Relaxed structures: SnGeSb4Te8

In a sheet of SnGeSb4Te8, every Sb atom was replaced by In or Bi. Each began in the structure of SnGeSb4Te8, and the atoms and the in-plane lattice relaxed within its symmetry.

A sheet of SnGeIn4Te8, unstable to distortion according to a learned potential, relaxed in PBE (GPAW):
14
Lattice="4.3227 0 0 0 7.4457 0 0 0 24.1139" pbc="T T F"
Te 0 0.042 6.823
Te 2.161 3.704 6.754
In 0 4.957 8.195
In 2.161 1.264 8.32
Te 0 2.558 10.323
Te 2.161 6.139 10.284
Sn 0 0 12.057
Ge 2.161 3.723 12.057
Te 2.161 1.307 13.83
Te 0 4.887 13.791
In 2.161 6.182 15.794
In 0 2.488 15.919
Te 0 7.403 17.291
Te 2.161 3.742 17.36

A sheet of SnGeBi4Te8, relaxed in PBE (GPAW):
14
Lattice="4.4076 0 0 0 7.6505 0 0 0 24.6589" pbc="T T F"
Te 2.204 3.785 6.73
Te 0 0.026 6.773
Bi 0 5.083 8.446
Bi 2.204 1.286 8.492
Te 2.204 6.287 10.528
Te 0 2.631 10.593
Sn 0 0 12.329
Ge 2.204 3.825 12.329
Te 2.204 1.363 14.131
Te 0 5.019 14.066
Bi 0 2.567 16.213
Bi 2.204 6.364 16.167
Te 2.204 3.866 17.928
Te 0 7.624 17.886
